Relaxed structures from a DFT study of interstitial Co in BeO (P63mc)

They can include metastable forms and reference structures, such as a clean host or a free molecule. Learned potentials proposed many of the starting structures, and made any amorphous part.

A periodic cell (Be52CoO52, charge +3), relaxed in r2SCAN with forces of up to 0.28 eV/Å left:
105
Lattice="6.7271 6.991 0 -2.6908 9.3213 0 4.0363 2.3303 8.741" pbc="T T T"
Be 1.35 3.897 0
Be 2.68 6.232 0.001
O 3.919 8.615 1.603
O 2.688 10.885 1.645
O 0.108 10.956 1.603
O 4.042 13.081 1.596
O 1.353 3.886 1.66
O 4.06 3.927 1.657
O -0.011 6.22 1.659
O 2.693 6.234 1.661
O 5.406 6.242 1.674
O 6.731 8.518 1.682
O -1.38 8.562 1.673
O 1.3 8.559 1.657
O 5.398 10.847 1.657
Be 4.033 14.505 1.927
Be 5.138 7.928 2.037
Be -1.101 10.252 2.039
Be 2.723 3.174 2.187
Be 1.344 5.447 2.19
Be 3.976 5.428 2.225
Be 0.042 7.733 2.223
Be 2.623 7.779 2.185
Be 1.396 10.104 2.183
Be 4.011 10.157 2.181
Be 6.741 10.169 2.224
Be 2.661 12.396 2.184
Be 5.412 12.382 2.186
Co 6.724 6.985 2.795
O 2.696 3.114 3.837
O 1.345 5.446 3.835
O 0.005 7.769 3.848
O 2.688 7.783 3.832
O 5.404 7.765 3.814
O 8.05 7.761 3.812
O 1.342 10.109 3.836
O 4.033 10.106 3.831
O 2.691 12.44 3.834
O 5.375 12.435 3.828
O 4.032 14.803 3.845
O 4.025 5.445 3.851
O 6.73 10.118 3.851
Be 1.358 3.914 4.388
Be 4.035 3.887 4.389
Be 2.666 6.227 4.387
Be 1.35 8.555 4.39
Be 3.945 8.606 4.402
Be 0.085 10.933 4.403
Be 2.691 10.886 4.381
Be 5.371 10.892 4.387
Be 4.037 13.13 4.391
Be 6.733 13.191 4.384
Be 5.278 6.162 4.494
Be 6.725 8.675 4.487
Be 5.479 15.476 4.49
O 4.034 3.892 6.031
O 2.692 6.222 6.02
O 1.349 8.551 6.027
O 4.043 8.554 6.009
O 6.726 8.559 6.045
O 9.415 8.554 6.019
O 2.688 10.886 6.027
O 5.375 10.885 6.018
O 8.069 10.885 6.026
O 4.035 13.224 6.009
O 6.726 13.213 6.013
O 5.387 15.549 6.046
O 5.371 6.225 6.053
Be 2.679 3.13 6.543
Be 1.35 10.093 6.54
Be 2.692 12.443 6.539
Be 5.393 12.436 6.55
Be 4.016 5.443 6.577
Be 2.698 7.763 6.554
Be 5.372 7.784 6.589
Be 8.073 7.782 6.574
Be 4.041 10.11 6.551
Be 6.717 10.129 6.573
Be 8.071 12.447 6.55
Be 6.738 14.748 6.568
Be 4.035 14.77 6.575
O 4.04 5.431 8.225
O 6.734 5.462 8.202
O 2.705 7.759 8.194
O 5.38 7.778 8.22
O 8.079 7.79 8.218
O 4.021 10.104 8.211
O 6.705 10.109 8.203
O 9.409 10.113 8.22
O 2.701 12.442 8.218
O 5.386 12.432 8.19
O 8.071 12.448 8.193
O 6.718 14.759 8.196
O 8.068 17.087 8.227
Be 9.409 8.561 8.641
Be 2.696 10.884 8.632
Be 4.038 3.892 8.65
Be 4.034 8.545 8.739
Be 5.365 10.887 8.731
Be 8.018 10.915 8.676
Be 4.086 13.244 8.677
Be 6.725 13.21 8.725
Be 9.419 13.201 8.733
Be 8.076 15.472 8.665
Be 5.389 15.553 8.735

A periodic cell (Be52CoO52, charge +3, net moment 4 μB), relaxed in r2SCAN with forces of up to 0.18 eV/Å left:
105
Lattice="6.7271 6.991 0 -2.6908 9.3213 0 4.0363 2.3303 8.741" pbc="T T T"
Be 1.371 3.925 0.015
Be 0.004 6.208 0.014
Be 2.684 6.228 0.011
Be 1.362 8.55 0.02
Be 4 8.571 0.032
Be 0.036 10.879 0.048
Be 2.688 10.872 0.02
Be 5.36 10.913 0.013
Be 1.345 13.193 0.016
Be 4.035 13.152 0.032
Co 6.637 6.766 0.744
O 6.732 8.531 1.644
O 1.35 3.886 1.661
O 4.037 3.892 1.668
O 0.001 6.219 1.653
O 2.699 6.218 1.653
O 1.34 8.546 1.666
O 4.035 8.557 1.672
O 0.003 10.871 1.693
O 2.685 10.878 1.678
O 5.384 10.877 1.661
O 4.036 13.203 1.68
O 5.38 6.213 1.854
O -1.362 8.546 1.855
Be 2.691 3.119 2.202
Be 1.345 5.448 2.196
Be 3.967 5.409 2.231
Be 0.034 7.74 2.209
Be 2.678 7.762 2.199
Be 1.359 10.091 2.206
Be 4.03 10.124 2.203
Be 6.736 10.169 2.209
Be 2.678 12.42 2.204
Be 5.403 12.42 2.204
Be 5.29 7.879 2.334
Be -1.254 10.126 2.328
Be 4.097 14.597 2.413
O 1.343 5.442 3.839
O 2.692 7.768 3.837
O 6.732 10.1 3.829
O 5.384 12.43 3.848
O 2.694 3.107 3.867
O 4.028 5.443 3.86
O 0.005 7.759 3.855
O 5.379 7.789 3.886
O 8.081 7.788 3.92
O 1.346 10.107 3.903
O 4.035 10.103 3.864
O 2.695 12.424 3.872
O 4.036 14.73 3.945
Be 2.71 10.88 4.33
Be 1.338 3.906 4.361
Be 4.039 3.904 4.352
Be 2.675 6.22 4.38
Be 5.371 6.216 4.414
Be 1.346 8.509 4.357
Be 4.011 8.543 4.392
Be 6.714 8.575 4.401
Be -0.001 10.898 4.368
Be 5.399 10.886 4.365
Be 4.054 13.172 4.425
Be 6.731 13.199 4.389
Be 5.401 15.513 4.407
O 4.042 3.924 6.013
O 2.68 6.225 6.028
O 5.389 6.222 6.045
O 1.339 8.515 6.008
O 4.03 8.524 6.02
O 6.696 8.561 6.025
O 5.42 10.88 6.009
O 8.073 10.894 6.019
O 6.722 13.203 6.042
O 5.374 15.506 6.034
O 9.4 8.552 6.135
O 2.718 10.876 6.139
O 4.04 13.192 6.057
Be 1.356 10.016 6.361
Be 2.692 3.231 6.452
Be 4.031 5.508 6.532
Be 7.911 7.679 6.487
Be 4.192 10.02 6.485
Be 2.685 12.526 6.474
Be 2.687 7.755 6.566
Be 5.368 7.762 6.578
Be 6.746 10.113 6.569
Be 5.4 12.424 6.579
Be 8.064 12.45 6.567
Be 4.03 14.744 6.583
Be 6.719 14.732 6.574
Be 9.298 8.504 7.822
Be 2.817 10.831 7.881
O 8.025 7.739 8.142
O 4.102 10.073 8.144
O 8.078 17.068 8.109
O 6.719 5.418 8.234
O 4.035 5.521 8.189
O 2.681 7.789 8.217
O 5.386 7.781 8.22
O 6.751 10.107 8.219
O 9.445 10.105 8.171
O 2.645 12.418 8.202
O 5.374 12.423 8.23
O 8.078 12.43 8.225
O 6.73 14.762 8.227
Be 4.04 4.087 8.643

A periodic cell (Be52CoO52, charge -1), relaxed in r2SCAN with forces of up to 0.29 eV/Å left:
105
Lattice="6.7271 6.991 0 -2.6908 9.3213 0 4.0363 2.3303 8.741" pbc="T T T"
Be 1.354 8.539 0.001
Be 4.028 13.218 0.008
O 4.92 6.451 1.524
O -0.877 8.785 1.529
O 1.349 3.927 1.64
O 4.044 3.923 1.643
O -0.034 6.225 1.644
O 2.582 6.226 1.639
O 1.445 8.545 1.642
O 4.019 8.649 1.646
O 6.753 8.669 1.601
O 2.667 10.859 1.642
O 5.407 10.861 1.639
O 0.056 10.989 1.648
Co 4.04 15.809 1.603
O 4.025 12.944 1.68
Be 2.7 3.166 2.172
Be 1.306 5.461 2.173
Be 3.941 5.476 2.163
Be 0.09 7.793 2.163
Be 2.729 7.782 2.164
Be 5.321 7.848 2.218
Be 1.342 10.093 2.16
Be 4.03 10.136 2.176
Be 6.747 10.13 2.168
Be -1.265 10.185 2.213
Be 2.628 12.357 2.183
Be 5.417 12.355 2.186
Be 4.028 14.253 2.458
O 2.691 3.13 3.828
O 1.334 5.449 3.831
O 4.026 5.444 3.823
O 0.003 7.756 3.82
O 2.703 7.771 3.826
O 1.34 10.094 3.822
O 4.037 10.109 3.836
O 6.734 10.106 3.828
O 2.672 12.409 3.844
O 5.389 12.405 3.85
O 5.369 7.792 3.865
O 8.091 7.79 3.86
O 4.032 14.626 3.987
Be 1.344 8.536 4.347
Be 5.381 15.526 4.345
Be 1.342 3.898 4.36
Be 4.031 3.899 4.363
Be 2.687 6.225 4.361
Be 5.382 6.21 4.35
Be 6.731 8.549 4.361
Be 4.03 8.552 4.378
Be 0.007 10.89 4.367
Be 2.682 10.86 4.364
Be 5.393 10.858 4.375
Be 6.724 13.207 4.375
Be 4.035 13.111 4.471
O 4.04 3.9 5.994
O 2.686 6.221 6.007
O 5.381 6.224 6.013
O 1.341 8.528 5.981
O 4.026 8.546 6.014
O 6.724 8.554 6.007
O 9.42 8.56 5.995
O 2.692 10.873 5.996
O 5.391 10.868 6.016
O 8.067 10.888 5.998
O 6.72 13.205 6.021
O 5.388 15.536 6.007
O 4.046 13.17 6.061
Be 2.691 3.126 6.53
Be 4.039 5.45 6.542
Be 5.38 7.775 6.547
Be 8.072 7.77 6.535
Be 1.342 10.084 6.516
Be 4.037 10.096 6.548
Be 8.072 12.436 6.549
Be 4.039 14.762 6.545
Be 2.682 7.774 6.552
Be 6.737 10.097 6.554
Be 2.682 12.428 6.552
Be 5.388 12.413 6.579
Be 6.725 14.764 6.551
O 9.409 10.156 8.136
O 2.703 12.477 8.15
O 8.068 17.03 8.097
O 4.039 5.468 8.173
O 6.729 5.457 8.191
O 2.688 7.77 8.196
O 5.369 7.778 8.188
O 8.048 7.764 8.154
O 4.061 10.089 8.162
O 6.743 10.104 8.194
O 5.385 12.426 8.211
O 8.07 12.449 8.191
O 6.715 14.757 8.2
Be 4.042 3.889 8.717
Be 5.38 6.23 8.722
Be 6.722 8.55 8.73
Be 4.023 8.56 8.723
Be 9.405 8.591 8.71
Be 2.703 10.915 8.719
Be 8.082 10.894 8.738
Be 4.036 13.226 8.738
Be 6.723 13.209 8.736
Be 9.424 13.211 8.725
Be 5.383 15.562 8.721

A periodic cell (Be52CoO52, charge -2, net moment 1 μB), relaxed in r2SCAN with forces of up to 0.27 eV/Å left:
105
Lattice="6.7271 6.991 0 -2.6908 9.3213 0 4.0363 2.3303 8.741" pbc="T T T"
Be 2.681 6.233 0.04
Be 1.354 8.55 0.011
Be 4.034 8.579 0.005
Be 2.688 10.9 0.013
Be 4.045 13.213 0.019
O 4.729 6.591 1.402
O 1.34 3.92 1.634
O 4.001 3.879 1.592
O -0.049 6.219 1.643
O 2.449 6.316 1.589
O 1.378 8.593 1.643
O -1.04 8.693 1.571
O 3.975 8.716 1.646
O 6.747 8.653 1.6
O 5.417 10.852 1.643
O 0.017 10.952 1.647
O 4.106 12.928 1.643
Co 3.849 15.749 1.605
O 2.653 10.903 1.656
Be 2.693 7.77 2.141
Be 2.69 3.167 2.158
Be 4.533 5.313 2.249
Be 1.326 5.475 2.159
Be 0.054 7.778 2.163
Be 5.269 7.878 2.206
Be -1.312 10.143 2.2
Be 1.336 10.119 2.168
Be 6.749 10.123 2.162
Be 4.012 10.175 2.182
Be 5.437 12.359 2.188
Be 2.651 12.45 2.183
Be 3.799 14.189 2.536
O 2.699 3.125 3.826
O 1.34 5.441 3.831
O 0.032 7.753 3.826
O 2.705 7.778 3.823
O 1.344 10.099 3.834
O 4.043 10.116 3.846
O 6.744 10.099 3.824
O 4.031 5.441 3.862
O 5.365 7.808 3.861
O 8.09 7.772 3.852
O 2.696 12.39 3.886
O 5.411 12.385 3.861
O 4.142 14.619 4.05
Be 2.704 6.218 4.321
Be 5.433 6.185 4.287
Be 1.36 8.534 4.342
Be 1.352 3.899 4.351
Be 4.051 3.901 4.365
Be 6.731 8.543 4.352
Be 4.029 8.551 4.371
Be 0.007 10.89 4.36
Be 2.69 10.857 4.378
Be 5.403 10.852 4.38
Be 6.739 13.2 4.371
Be 5.422 15.511 4.369
Be 4.072 13.105 4.49
O 4.052 3.892 6
O 2.693 6.223 6
O 5.4 6.224 6.009
O 1.352 8.532 5.983
O 4.033 8.549 6.012
O 6.731 8.556 5.996
O 9.427 8.562 5.995
O 2.697 10.865 6.014
O 5.396 10.868 6.024
O 8.071 10.894 5.989
O 6.728 13.208 6.023
O 5.412 15.542 6.023
O 4.053 13.157 6.083
Be 2.696 3.139 6.517
Be 4.053 5.455 6.525
Be 2.694 7.769 6.544
Be 5.389 7.768 6.54
Be 8.071 7.771 6.53
Be 1.349 10.081 6.528
Be 8.083 12.443 6.545
Be 4.046 14.761 6.536
Be 4.044 10.091 6.556
Be 6.743 10.098 6.556
Be 2.687 12.419 6.563
Be 5.401 12.415 6.587
Be 6.739 14.768 6.558
O 8.034 7.758 8.126
O 9.404 10.185 8.108
O 8.09 17.034 8.11
O 6.721 5.447 8.182
O 4.041 5.467 8.166
O 2.702 7.765 8.178
O 5.366 7.772 8.171
O 4.063 10.094 8.175
O 6.74 10.127 8.184
O 5.39 12.437 8.215
O 2.698 12.456 8.17
O 8.068 12.468 8.187
O 6.725 14.766 8.193
Be 4.033 3.891 8.713
Be 5.38 6.235 8.718
Be 4.034 8.552 8.732
Be 9.335 8.621 8.68
Be 2.687 10.897 8.727
Be 4.032 13.225 8.74
Be 9.428 13.214 8.729
Be 5.372 15.565 8.712

A periodic cell (Be52CoO52, net moment 1 μB), relaxed in r2SCAN with forces of up to 0.20 eV/Å left:
105
Lattice="6.7271 6.991 0 -2.6908 9.3213 0 4.0363 2.3303 8.741" pbc="T T T"
Be 4.029 13.21 0.01
Co 4.03 15.827 1.361
O 4.908 6.416 1.497
O -0.883 8.741 1.51
O 1.341 3.9 1.645
O 4.035 3.919 1.646
O -0.027 6.222 1.645
O 2.573 6.219 1.641
O 1.45 8.556 1.642
O 4.01 8.643 1.644
O 6.743 8.587 1.641
O 2.685 10.89 1.648
O 5.397 10.871 1.649
O 0.065 10.972 1.647
O 4.029 13.079 1.693
Be 2.699 3.152 2.182
Be 1.3 5.442 2.182
Be 3.914 5.458 2.17
Be 0.118 7.777 2.17
Be 2.715 7.776 2.175
Be 5.259 7.827 2.211
Be 1.369 10.103 2.17
Be 4.028 10.14 2.185
Be 6.737 10.11 2.18
Be -1.201 10.159 2.211
Be 2.644 12.394 2.196
Be 5.408 12.383 2.195
Be 4.034 14.397 2.488
O 2.69 3.118 3.836
O 1.332 5.436 3.836
O 4.024 5.44 3.824
O 0.01 7.759 3.824
O 2.699 7.765 3.833
O 5.369 7.764 3.835
O 8.093 7.765 3.838
O 1.348 10.094 3.83
O 4.037 10.102 3.84
O 6.73 10.091 3.824
O 5.39 12.409 3.849
O 2.679 12.414 3.852
O 4.036 14.662 3.984
Be 6.727 8.537 4.347
Be 1.34 3.887 4.363
Be 4.03 3.893 4.367
Be 2.68 6.218 4.366
Be 5.365 6.21 4.376
Be 1.351 8.542 4.363
Be 4.028 8.545 4.374
Be 0.013 10.882 4.373
Be 2.685 10.861 4.375
Be 5.393 10.858 4.373
Be 6.728 13.205 4.378
Be 5.401 15.526 4.371
Be 4.04 13.119 4.461
O 4.039 3.895 6.003
O 2.686 6.22 6.014
O 5.378 6.217 6.019
O 1.344 8.543 6.011
O 4.03 8.539 6.008
O 6.718 8.544 5.992
O 9.418 8.553 6.016
O 2.691 10.873 6.021
O 5.396 10.873 6.01
O 8.066 10.886 6.001
O 6.725 13.211 6.023
O 5.389 15.532 6.008
O 4.048 13.177 6.056
Be 2.686 3.132 6.523
Be 4.033 5.447 6.546
Be 5.376 7.768 6.545
Be 8.053 7.762 6.515
Be 4.056 10.088 6.524
Be 6.736 10.093 6.543
Be 2.687 12.436 6.545
Be 8.07 12.437 6.549
Be 4.039 14.758 6.548
Be 2.685 7.772 6.554
Be 1.343 10.094 6.55
Be 5.396 12.417 6.572
Be 6.728 14.764 6.557
O 8.008 7.752 8.135
O 4.099 10.078 8.145
O 9.403 10.152 8.145
O 4.033 5.461 8.19
O 6.729 5.452 8.194
O 2.684 7.776 8.206
O 5.361 7.766 8.189
O 6.748 10.099 8.191
O 5.392 12.431 8.211
O 2.71 12.474 8.16
O 8.068 12.454 8.195
O 6.719 14.77 8.207
O 8.068 17.068 8.191
Be 9.258 8.6 8.641
Be 4.039 3.914 8.702
Be 5.38 6.224 8.73
Be 4.03 8.547 8.728
Be 6.69 8.547 8.731
Be 2.847 10.923 8.652
Be 5.42 10.876 8.739
Be 8.069 10.909 8.732
Be 4.054 13.235 8.735
Be 6.728 13.22 8.74
Be 9.416 13.215 8.735
Be 5.374 15.551 8.727

A periodic cell (Be52CoO52, charge +2, net moment 1 μB), relaxed in r2SCAN with forces of up to 0.13 eV/Å left:
105
Lattice="6.7271 6.991 0 -2.6908 9.3213 0 4.0363 2.3303 8.741" pbc="T T T"
Be 1.345 3.889 0.01
Be 0.004 6.21 0.002
Be 2.664 6.226 0.009
Be 2.682 10.87 0
Be 5.388 10.858 0.007
Be 4.023 14.651 1.314
O 5.304 6.227 1.566
O -1.292 8.547 1.585
O 3.946 8.606 1.619
O 0.088 10.937 1.624
O 4.039 13.149 1.582
O 1.344 3.875 1.666
O 4.044 3.912 1.651
O -0.006 6.217 1.654
O 2.675 6.228 1.662
O 6.73 8.473 1.69
O 1.325 8.56 1.656
O 2.695 10.9 1.654
O 5.389 10.862 1.661
Be 5.16 7.875 2.101
Be -1.124 10.217 2.126
Be 2.717 3.157 2.195
Be 1.337 5.441 2.192
Be 3.995 5.429 2.199
Be 0.026 7.744 2.205
Be 2.634 7.776 2.192
Be 1.395 10.11 2.196
Be 6.729 10.139 2.22
Be 4.016 10.15 2.194
Be 2.681 12.443 2.192
Be 5.391 12.429 2.19
Co 6.726 6.839 2.801
O 2.701 3.12 3.845
O 1.342 5.445 3.836
O 4.032 5.452 3.844
O 0.003 7.778 3.849
O 2.682 7.78 3.84
O 5.353 7.776 3.844
O 1.355 10.114 3.85
O 4.032 10.112 3.841
O 6.728 10.11 3.846
O 2.698 12.45 3.838
O 5.375 12.446 3.828
O 8.118 7.793 3.861
O 4.035 14.814 4.035
Be 1.354 3.906 4.381
Be 4.041 3.897 4.379
Be 2.674 6.222 4.38
Be 1.351 8.558 4.386
Be 3.984 8.581 4.396
Be 6.728 8.629 4.445
Be 0.053 10.914 4.405
Be 2.696 10.897 4.38
Be 5.373 10.899 4.376
Be 4.04 13.205 4.374
Be 6.728 13.202 4.377
Be 5.298 6.177 4.513
Be 5.461 15.502 4.505
O 4.038 3.9 6.026
O 2.687 6.218 6.024
O 1.349 8.56 6.048
O 4.036 8.557 6.021
O 6.722 8.557 6.035
O 2.686 10.887 6.047
O 5.38 10.889 6.013
O 8.068 10.884 6.023
O 4.04 13.217 6.031
O 6.725 13.214 6.016
O 5.354 6.23 6.092
O 9.43 8.558 6.055
O 5.403 15.553 6.08
Be 2.688 3.141 6.538
Be 2.704 7.761 6.545
Be 1.352 10.102 6.536
Be 4.052 10.107 6.541
Be 8.066 12.443 6.55
Be 2.697 12.456 6.539
Be 4.015 5.442 6.59
Be 5.37 7.784 6.588
Be 8.063 7.78 6.565
Be 6.718 10.121 6.561
Be 5.386 12.437 6.553
Be 6.731 14.748 6.569
Be 4.034 14.769 6.576
O 4.035 5.421 8.241
O 6.729 5.454 8.214
O 2.71 7.746 8.19
O 5.375 7.773 8.224
O 8.046 7.782 8.195
O 4.049 10.095 8.19
O 6.718 10.105 8.204
O 9.403 10.128 8.199
O 5.385 12.429 8.204
O 8.068 12.447 8.201
O 2.703 12.452 8.204
O 6.712 14.746 8.2
O 8.07 17.09 8.329
Be 9.314 8.605 8.641
Be 2.785 10.927 8.638
Be 4.037 3.879 8.701
Be 5.385 10.882 8.737
Be 8.029 10.915 8.698
Be 4.075 13.241 8.703
Be 8.077 15.386 8.663
Be 5.374 15.549 8.737

A periodic cell (Be52CoO52, charge +2, net moment 3 μB), relaxed in r2SCAN with forces of up to 0.26 eV/Å left:
105
Lattice="6.7271 6.991 0 -2.6908 9.3213 0 4.0363 2.3303 8.741" pbc="T T T"
Be 1.346 3.898 0.009
Be 0.005 6.218 0.001
Be 2.668 6.233 0.009
Be 1.353 8.553 0
Be 2.682 10.868 0.007
Be 5.386 10.866 0.007
Be 1.34 13.221 0
Be 4.035 14.654 1.236
O 5.334 6.244 1.557
O -1.301 8.563 1.558
O 3.96 8.611 1.619
O 0.073 10.941 1.624
O 4.039 13.165 1.574
O 1.349 3.894 1.662
O 4.05 3.921 1.654
O -0.008 6.226 1.653
O 2.684 6.235 1.66
O 6.727 8.536 1.661
O 1.329 8.562 1.657
O 2.691 10.904 1.657
O 5.383 10.882 1.659
Be 5.219 7.921 2.083
Be -1.185 10.249 2.084
Be 2.715 3.163 2.193
Be 4.001 5.441 2.195
Be 1.34 5.45 2.191
Be 0.026 7.754 2.194
Be 2.649 7.782 2.192
Be 1.381 10.114 2.193
Be 6.729 10.149 2.202
Be 4.016 10.156 2.194
Be 2.686 12.448 2.196
Be 5.387 12.439 2.195
Co 6.726 6.72 2.863
O 2.698 3.117 3.843
O 1.341 5.447 3.836
O 4.035 5.452 3.844
O -0.003 7.774 3.846
O 2.683 7.781 3.84
O 5.363 7.776 3.832
O 8.091 7.775 3.838
O 1.347 10.108 3.847
O 4.031 10.108 3.841
O 6.728 10.113 3.839
O 2.696 12.439 3.845
O 5.373 12.437 3.836
O 4.031 14.737 4.146
Be 1.351 3.905 4.375
Be 4.04 3.891 4.379
Be 2.671 6.223 4.376
Be 1.351 8.554 4.38
Be 3.996 8.573 4.385
Be 6.722 8.632 4.438
Be 0.039 10.905 4.389
Be 2.69 10.888 4.378
Be 5.376 10.891 4.375
Be 4.038 13.162 4.429
Be 6.724 13.195 4.378
Be 5.279 6.154 4.548
Be 5.475 15.468 4.541
O 4.036 3.9 6.026
O 2.686 6.218 6.019
O 1.348 8.553 6.043
O 4.037 8.553 6.014
O 6.723 8.554 6.031
O 9.424 8.555 6.043
O 2.681 10.879 6.046
O 5.384 10.881 6.015
O 8.068 10.885 6.019
O 6.723 13.212 6.019
O 5.349 6.233 6.112
O 4.039 13.186 6.071
O 5.408 15.552 6.101
Be 2.686 3.14 6.532
Be 2.707 7.761 6.541
Be 1.347 10.097 6.524
Be 4.052 10.102 6.536
Be 2.688 12.447 6.55
Be 8.067 12.442 6.548
Be 4.009 5.443 6.595
Be 5.37 7.79 6.593
Be 8.062 7.783 6.569
Be 6.723 10.118 6.56
Be 5.389 12.425 6.566
Be 6.736 14.743 6.577
Be 4.033 14.757 6.585
O 4.032 5.438 8.233
O 6.731 5.458 8.222
O 2.713 7.75 8.185
O 5.377 7.784 8.227
O 8.049 7.787 8.199
O 4.055 10.1 8.183
O 6.722 10.11 8.204
O 9.406 10.137 8.192
O 5.389 12.427 8.212
O 2.696 12.459 8.205
O 8.068 12.451 8.2
O 6.712 14.743 8.203
O 8.069 17.089 8.304
Be 9.314 8.618 8.627
Be 2.794 10.936 8.623
Be 4.036 3.904 8.705
Be 8.033 10.919 8.699
Be 4.074 13.242 8.704
Be 8.078 15.376 8.654

A periodic cell (Be52CoO52, charge +2, net moment 3 μB), relaxed in r2SCAN with forces of up to 0.18 eV/Å left:
105
Lattice="6.7271 6.991 0 -2.6908 9.3213 0 4.0363 2.3303 8.741" pbc="T T T"
Be 1.301 3.912 0.006
Be 5.38 6.244 0.007
Be -1.378 8.523 0.005
Be 1.326 8.498 0.003
Be 5.392 10.878 -0.001
Be 4.065 13.234 0.009
Be -0.164 10.795 0.135
Be 2.819 10.792 0.111
Be 1.329 13.379 0.132
O 1.337 3.89 1.633
O -0.015 6.219 1.623
O 2.668 6.227 1.632
O 1.329 8.56 1.621
O 4.018 8.553 1.629
O 6.714 8.554 1.631
O 5.371 10.875 1.636
O 4.012 13.207 1.64
O 4.025 3.909 1.679
O 5.369 6.223 1.657
O -1.373 8.541 1.656
O -0.028 10.864 1.682
O 2.683 10.874 1.661
Be 2.663 3.12 2.207
Be 1.328 5.445 2.173
Be 4.006 5.474 2.196
Be -0.012 7.765 2.157
Be 2.683 7.775 2.171
Be 5.366 7.792 2.163
Be -1.389 10.098 2.2
Be 1.328 10.09 2.203
Be 4.043 10.088 2.198
Be 6.72 10.1 2.175
Be 2.674 12.435 2.197
Be 5.379 12.422 2.157
Be 4.011 14.765 2.186
O 2.675 3.119 3.832
O 1.316 5.442 3.821
O 3.987 5.449 3.808
O 0.007 7.767 3.801
O 2.682 7.774 3.813
O 5.361 7.804 3.796
O 8.058 7.783 3.818
O 1.328 10.103 3.825
O 4.018 10.108 3.824
O 6.722 10.092 3.817
O 2.659 12.425 3.814
O 5.375 12.414 3.8
O 4.009 14.766 3.902
Be 5.264 6.285 4.301
Be 1.362 8.558 4.327
Be 5.379 10.842 4.324
Be 4.017 13.131 4.295
Be 6.707 13.205 4.303
Be 5.434 15.578 4.296
Be 1.327 3.889 4.356
Be 4.013 3.902 4.357
Be 2.646 6.224 4.358
Be 6.712 8.547 4.353
Be 4.014 8.563 4.355
Be -0.011 10.896 4.363
Be 2.668 10.873 4.361
O 5.092 6.38 5.928
O 4.037 12.973 5.946
O 5.583 15.644 5.949
O 4.036 3.913 6.013
O 2.596 6.225 6.015
O 6.725 8.519 6.014
O 1.393 8.565 5.989
O 3.999 8.595 6.011
O 9.428 8.592 6.015
O 5.393 10.804 5.989
O 2.654 10.865 6.013
O 8.05 10.881 6.012
O 6.669 13.221 6.017
Co 3.954 14.807 6.216
Be 5.387 12.28 6.405
Be 6.85 14.809 6.402
Be 2.684 3.134 6.541
Be 3.93 5.465 6.541
Be 2.698 7.777 6.536
Be 5.317 7.842 6.543
Be 8.108 7.834 6.546
Be 1.333 10.112 6.538
Be 3.997 10.104 6.539
Be 6.734 10.069 6.537
Be 2.638 12.378 6.548
Be 8.043 12.416 6.546
Be 5.356 13.99 7.749
O 4.037 5.446 8.188
O 2.665 7.769 8.198
O 5.372 7.77 8.19
O 8.062 7.8 8.206
O 4.02 10.116 8.199
O 6.702 10.114 8.191
O 9.407 10.106 8.196
O 2.651 12.414 8.208
O 8.078 12.418 8.204
O 5.365 12.503 8.176
O 6.652 14.72 8.178
O 8.043 17.077 8.201
O 6.792 5.396 8.296
Be 3.997 3.896 8.736
Be 4.019 8.548 8.728
Be 6.698 8.571 8.736
Be 8.068 10.856 8.735

A periodic cell (Be52CoO52, charge +2, net moment 1 μB), relaxed in r2SCAN with forces of up to 0.15 eV/Å left:
105
Lattice="6.7271 6.991 0 -2.6908 9.3213 0 4.0363 2.3303 8.741" pbc="T T T"
Be 1.293 3.914 0.002
Be 5.379 6.242 0.007
Be -1.38 8.526 0.008
Be 5.382 10.878 0.001
Be 4.056 13.231 0.009
Be -0.157 10.803 0.115
Be 2.797 10.804 0.1
Be 1.325 13.369 0.113
O 1.336 3.889 1.63
O -0.018 6.219 1.63
O 2.668 6.227 1.632
O 1.329 8.564 1.62
O 4.019 8.553 1.632
O 6.711 8.552 1.636
O 5.368 10.876 1.638
O 4.008 13.212 1.648
O 4.019 3.906 1.669
O 5.368 6.222 1.664
O -1.376 8.54 1.665
O -0.029 10.871 1.671
O 2.681 10.878 1.659
Be 2.663 3.121 2.204
Be 1.328 5.445 2.17
Be 4.002 5.469 2.195
Be -0.009 7.767 2.16
Be 2.682 7.776 2.17
Be 5.364 7.792 2.17
Be -1.387 10.1 2.199
Be 1.327 10.096 2.197
Be 4.037 10.091 2.194
Be 6.717 10.099 2.173
Be 2.67 12.435 2.196
Be 5.376 12.423 2.161
Be 4.008 14.768 2.183
O 2.676 3.119 3.832
O 1.316 5.436 3.818
O 3.986 5.445 3.812
O 0.013 7.764 3.804
O 2.685 7.772 3.813
O 5.361 7.803 3.804
O 8.064 7.783 3.821
O 1.33 10.105 3.822
O 4.017 10.109 3.822
O 6.724 10.092 3.815
O 2.662 12.427 3.817
O 5.377 12.415 3.803
O 4.009 14.77 3.951
Be 5.252 6.288 4.307
Be 1.368 8.56 4.325
Be 5.38 10.839 4.323
Be 4.021 13.125 4.316
Be 6.711 13.202 4.309
Be 5.448 15.579 4.312
Be 1.328 3.886 4.359
Be 4.015 3.898 4.361
Be 2.643 6.221 4.355
Be 6.716 8.546 4.354
Be 4.014 8.567 4.356
Be -0.006 10.897 4.363
Be 2.669 10.875 4.362
O 5.073 6.384 5.941
O 4.037 3.911 6.015
O 2.602 6.223 6.012
O 6.73 8.51 6.012
O 1.411 8.57 5.986
O 4.002 8.59 6.011
O 9.433 8.588 6.014
O 5.398 10.789 5.986
O 2.662 10.866 6.014
O 8.054 10.878 6.015
O 4.054 12.959 5.961
O 6.677 13.214 6.019
O 5.619 15.634 5.958
Co 3.934 14.828 6.18
Be 5.397 12.268 6.401
Be 6.874 14.804 6.404
Be 2.686 3.129 6.544
Be 2.702 7.775 6.542
Be 1.34 10.115 6.54
Be 4 10.099 6.54
Be 6.74 10.061 6.538
Be 8.046 12.416 6.547
Be 3.922 5.454 6.554
Be 5.322 7.847 6.554
Be 8.114 7.822 6.55
Be 2.647 12.382 6.551
Be 5.336 14.001 7.662
O 4.027 5.445 8.196
O 6.77 5.412 8.25
O 2.663 7.771 8.203
O 5.367 7.774 8.195
O 8.061 7.804 8.209
O 4.017 10.119 8.2
O 6.703 10.116 8.19
O 9.402 10.105 8.2
O 2.648 12.414 8.21
O 8.069 12.421 8.203
O 5.361 12.513 8.169
O 6.641 14.721 8.172
O 8.043 17.076 8.203
Be 3.996 3.893 8.739
Be 4.016 8.553 8.735
Be 6.697 8.573 8.737
Be 5.362 10.837 8.74
Be 8.065 10.862 8.737
